Relaxed structures: Ca2SnPbAsP

Biaxial strain was applied to Ca2SnPbAsP in the (001) plane. Positive strain is tensile. Indices refer to the conventional cell of the ordered crystal (P4mm). The atoms and the rest of the lattice relaxed, so that the only stress is the imposed one.

Ca2SnPbAsP (P4mm), relaxed in r2SCAN (our DFT code):
{"group": "P4mm", "cell": {"a": 4.255, "c": 9.05}, "sites": [["As", "1a", 0, 0, 0.3284], ["Ca", "1a", 0, 0, 0.004], ["Ca", "1b", 0.5, 0.5, 0.3149], ["P", "1b", 0.5, 0.5, 0.9925], ["Pb", "1a", 0, 0, 0.6206], ["Sn", "1b", 0.5, 0.5, 0.7197]]}

Ca2SnPbAsP (P4mm), relaxed in PBEsol (VASP):
{"group": "P4mm", "cell": {"a": 4.21, "c": 8.973}, "sites": [["As", "1a", 0, 0, 0.3254], ["Ca", "1a", 0, 0, 0.0012], ["Ca", "1b", 0.5, 0.5, 0.317], ["P", "1b", 0.5, 0.5, 0.996], ["Pb", "1a", 0, 0, 0.6198], ["Sn", "1b", 0.5, 0.5, 0.7207]]}

Ca2SnPbAsP (P4mm), relaxed in HSE06 (our DFT code):
{"group": "P4mm", "cell": {"a": 4.241, "c": 9.117}, "sites": [["As", "1a", 0, 0, 0.3294], ["Ca", "1a", 0, 0, 0.0052], ["Ca", "1b", 0.5, 0.5, 0.3134], ["P", "1b", 0.5, 0.5, 0.9917], ["Pb", "1a", 0, 0, 0.6191], ["Sn", "1b", 0.5, 0.5, 0.7213]]}

Ca2SnPbAsP (P4mm), relaxed in HISS (our DFT code):
{"group": "P4mm", "cell": {"a": 4.234, "c": 9.099}, "sites": [["As", "1a", 0, 0, 0.3311], ["Ca", "1a", 0, 0, 0.0057], ["Ca", "1b", 0.5, 0.5, 0.3132], ["P", "1b", 0.5, 0.5, 0.99], ["Pb", "1a", 0, 0, 0.6193], ["Sn", "1b", 0.5, 0.5, 0.7209]]}

Ca2SnPbAsP (P4mm), +1% biaxial strain in the (001) plane, relaxed in r2SCAN (our DFT code):
{"group": "P4mm", "cell": {"a": 4.297, "c": 9.014}, "sites": [["As", "1a", 0, 0, 0.3282], ["Ca", "1a", 0, 0, 0.0039], ["Ca", "1b", 0.5, 0.5, 0.3152], ["P", "1b", 0.5, 0.5, 0.9926], ["Pb", "1a", 0, 0, 0.6214], ["Sn", "1b", 0.5, 0.5, 0.7188]]}

Ca2SnPbAsP (P4mm), +1% biaxial strain in the (001) plane, relaxed in PBEsol (VASP):
{"group": "P4mm", "cell": {"a": 4.252, "c": 8.936}, "sites": [["As", "1a", 0, 0, 0.3254], ["Ca", "1a", 0, 0, 0.0011], ["Ca", "1b", 0.5, 0.5, 0.3174], ["P", "1b", 0.5, 0.5, 0.9958], ["Pb", "1a", 0, 0, 0.6208], ["Sn", "1b", 0.5, 0.5, 0.7196]]}

Ca2SnPbAsP (P4mm), +1% biaxial strain in the (001) plane, relaxed in HSE06 (our DFT code):
{"group": "P4mm", "cell": {"a": 4.283, "c": 9.084}, "sites": [["As", "1a", 0, 0, 0.3292], ["Ca", "1a", 0, 0, 0.0051], ["Ca", "1b", 0.5, 0.5, 0.3136], ["P", "1b", 0.5, 0.5, 0.9917], ["Pb", "1a", 0, 0, 0.6198], ["Sn", "1b", 0.5, 0.5, 0.7205]]}

Ca2SnPbAsP (P4mm), +1% biaxial strain in the (001) plane, relaxed in HISS (our DFT code):
{"group": "P4mm", "cell": {"a": 4.276, "c": 9.069}, "sites": [["As", "1a", 0, 0, 0.3309], ["Ca", "1a", 0, 0, 0.0057], ["Ca", "1b", 0.5, 0.5, 0.3133], ["P", "1b", 0.5, 0.5, 0.9901], ["Pb", "1a", 0, 0, 0.6199], ["Sn", "1b", 0.5, 0.5, 0.7203]]}

Ca2SnPbAsP (P4mm), +2% biaxial strain in the (001) plane, relaxed in r2SCAN (our DFT code):
{"group": "P4mm", "cell": {"a": 4.339, "c": 8.979}, "sites": [["As", "1a", 0, 0, 0.3281], ["Ca", "1a", 0, 0, 0.0037], ["Ca", "1b", 0.5, 0.5, 0.3156], ["P", "1b", 0.5, 0.5, 0.9927], ["Pb", "1a", 0, 0, 0.6221], ["Sn", "1b", 0.5, 0.5, 0.718]]}

Ca2SnPbAsP (P4mm), +2% biaxial strain in the (001) plane, relaxed in PBEsol (VASP):
{"group": "P4mm", "cell": {"a": 4.294, "c": 8.902}, "sites": [["As", "1a", 0, 0, 0.3253], ["Ca", "1a", 0, 0, 0.0011], ["Ca", "1b", 0.5, 0.5, 0.3176], ["P", "1b", 0.5, 0.5, 0.9958], ["Pb", "1a", 0, 0, 0.6216], ["Sn", "1b", 0.5, 0.5, 0.7187]]}

Ca2SnPbAsP (P4mm), +2% biaxial strain in the (001) plane, relaxed in HSE06 (our DFT code):
{"group": "P4mm", "cell": {"a": 4.325, "c": 9.05}, "sites": [["As", "1a", 0, 0, 0.3291], ["Ca", "1a", 0, 0, 0.005], ["Ca", "1b", 0.5, 0.5, 0.3139], ["P", "1b", 0.5, 0.5, 0.9918], ["Pb", "1a", 0, 0, 0.6205], ["Sn", "1b", 0.5, 0.5, 0.7198]]}

Ca2SnPbAsP (P4mm), +2% biaxial strain in the (001) plane, relaxed in HISS (our DFT code):
{"group": "P4mm", "cell": {"a": 4.318, "c": 9.038}, "sites": [["As", "1a", 0, 0, 0.3307], ["Ca", "1a", 0, 0, 0.0056], ["Ca", "1b", 0.5, 0.5, 0.3135], ["P", "1b", 0.5, 0.5, 0.9902], ["Pb", "1a", 0, 0, 0.6204], ["Sn", "1b", 0.5, 0.5, 0.7197]]}

Ca2SnPbAsP (P4mm), +3% biaxial strain in the (001) plane, relaxed in r2SCAN (our DFT code):
{"group": "P4mm", "cell": {"a": 4.382, "c": 8.947}, "sites": [["As", "1a", 0, 0, 0.3279], ["Ca", "1a", 0, 0, 0.0035], ["Ca", "1b", 0.5, 0.5, 0.3159], ["P", "1b", 0.5, 0.5, 0.9928], ["Pb", "1a", 0, 0, 0.6227], ["Sn", "1b", 0.5, 0.5, 0.7173]]}

Ca2SnPbAsP (P4mm), +3% biaxial strain in the (001) plane, relaxed in PBEsol (VASP):
{"group": "P4mm", "cell": {"a": 4.336, "c": 8.87}, "sites": [["As", "1a", 0, 0, 0.3252], ["Ca", "1a", 0, 0, 0.0011], ["Ca", "1b", 0.5, 0.5, 0.3179], ["P", "1b", 0.5, 0.5, 0.9958], ["Pb", "1a", 0, 0, 0.6223], ["Sn", "1b", 0.5, 0.5, 0.7179]]}

Ca2SnPbAsP (P4mm), +3% biaxial strain in the (001) plane, relaxed in HSE06 (our DFT code):
{"group": "P4mm", "cell": {"a": 4.367, "c": 9.015}, "sites": [["As", "1a", 0, 0, 0.3289], ["Ca", "1a", 0, 0, 0.0048], ["Ca", "1b", 0.5, 0.5, 0.3142], ["P", "1b", 0.5, 0.5, 0.9919], ["Pb", "1a", 0, 0, 0.6211], ["Sn", "1b", 0.5, 0.5, 0.7191]]}

Ca2SnPbAsP (P4mm), +3% biaxial strain in the (001) plane, relaxed in HISS (our DFT code):
{"group": "P4mm", "cell": {"a": 4.361, "c": 9.007}, "sites": [["As", "1a", 0, 0, 0.3304], ["Ca", "1a", 0, 0, 0.0055], ["Ca", "1b", 0.5, 0.5, 0.3138], ["P", "1b", 0.5, 0.5, 0.9903], ["Pb", "1a", 0, 0, 0.6209], ["Sn", "1b", 0.5, 0.5, 0.7192]]}

Ca2SnPbAsP (P4mm), +3% biaxial strain in the (001) plane, other dimensions held, relaxed in r2SCAN (our DFT code):
{"group": "P4mm", "cell": {"a": 4.382, "c": 9.051}, "sites": [["As", "1a", 0, 0, 0.3287], ["Ca", "1a", 0, 0, 0.005], ["Ca", "1b", 0.5, 0.5, 0.3139], ["P", "1b", 0.5, 0.5, 0.992], ["Pb", "1a", 0, 0, 0.6218], ["Sn", "1b", 0.5, 0.5, 0.7187]]}

Ca2SnPbAsP (P4mm), +3% biaxial strain in the (001) plane, other dimensions held, relaxed in PBEsol (VASP):
{"group": "P4mm", "cell": {"a": 4.336, "c": 8.974}, "sites": [["As", "1a", 0, 0, 0.3263], ["Ca", "1a", 0, 0, 0.0026], ["Ca", "1b", 0.5, 0.5, 0.3157], ["P", "1b", 0.5, 0.5, 0.9948], ["Pb", "1a", 0, 0, 0.6216], ["Sn", "1b", 0.5, 0.5, 0.7191]]}

Ca2SnPbAsP (P4mm), +3% biaxial strain in the (001) plane, other dimensions held, relaxed in HSE06 (our DFT code):
{"group": "P4mm", "cell": {"a": 4.367, "c": 9.118}, "sites": [["As", "1a", 0, 0, 0.3297], ["Ca", "1a", 0, 0, 0.0062], ["Ca", "1b", 0.5, 0.5, 0.3124], ["P", "1b", 0.5, 0.5, 0.9911], ["Pb", "1a", 0, 0, 0.6203], ["Sn", "1b", 0.5, 0.5, 0.7203]]}

Ca2SnPbAsP (P4mm), +3% biaxial strain in the (001) plane, other dimensions held, relaxed in HISS (our DFT code):
{"group": "P4mm", "cell": {"a": 4.361, "c": 9.103}, "sites": [["As", "1a", 0, 0, 0.3312], ["Ca", "1a", 0, 0, 0.0067], ["Ca", "1b", 0.5, 0.5, 0.3123], ["P", "1b", 0.5, 0.5, 0.9895], ["Pb", "1a", 0, 0, 0.6202], ["Sn", "1b", 0.5, 0.5, 0.7202]]}
